Relaxed structures: SnSiGe2

One point defect at a time was put into SnSiGe2: Si vacancy; Sn vacancy; Si interstitial. The perfect cell has 32 atoms. Its lattice was held, and the atoms relaxed.

A neutral Si vacancy in SnSiGe2 (P-4m2), 32-atom cell, relaxed in PBEsol (GPAW):
{"group": "I-42m", "cell": {"a": 11.633, "c": 11.682}, "sites": [["Ge", "8i", 0.1106, 0.1106, 0.9201], ["Ge", "8i", 0.1238, 0.1238, 0.3818], ["Ge", "16j", 0.1249, 0.3718, 0.6152], ["Si", "2b", 0, 0, 0.5], ["Si", "4c", 0, 0.5, 0], ["Si", "8i", 0.2495, 0.2495, 0.4975], ["Sn", "16j", 0.0063, 0.2424, 0.7605]]}

A neutral Sn vacancy in SnSiGe2 (P-4m2), 32-atom cell, relaxed in PBEsol (GPAW):
{"group": "I-42m", "cell": {"a": 11.633, "c": 11.682}, "sites": [["Ge", "8i", 0.0899, 0.0899, 0.3593], ["Ge", "8i", 0.1363, 0.1363, 0.8738], ["Ge", "16j", 0.1237, 0.3698, 0.6382], ["Si", "16j", 0.0014, 0.2459, 0.7557], ["Sn", "2a", 0, 0, 0], ["Sn", "4c", 0, 0.5, 0], ["Sn", "8i", 0.2261, 0.2261, 0.4975]]}

A neutral Si interstitial in SnSiGe2 (P-4m2), 32-atom cell, relaxed in PBEsol (GPAW):
{"group": "I-42m", "cell": {"a": 11.633, "c": 11.682}, "sites": [["Ge", "8i", 0.1187, 0.1187, 0.1418], ["Ge", "8i", 0.1348, 0.1348, 0.6444], ["Ge", "16j", 0.1245, 0.3741, 0.8635], ["Si", "2b", 0, 0, 0.5], ["Si", "4d", 0, 0.5, 0.25], ["Si", "4e", 0, 0, 0.2661], ["Si", "8i", 0.2408, 0.2408, 0.2534], ["Sn", "8f", 0, 0.2463, 0], ["Sn", "8g", 0, 0.2518, 0.5]]}
